Relaxed structures: BaCrSb2

In BaCrSb2, every Cr atom was replaced by Mo or W. Each began in the structure of BaCrSb2, and the atoms and the lattice relaxed within its symmetry.

BaWSb2 (I4/mmm), held on the lattice of BaCrSb2, relaxed in PBEsol:
{"group": "I4/mmm", "cell": {"a": 4.308, "c": 24.578}, "sites": [["Ba", "4e", 0, 0, 0.1124], ["Sb", "4c", 0, 0.5, 0], ["Sb", "4e", 0, 0, 0.3214], ["W", "4d", 0, 0.5, 0.25]]}
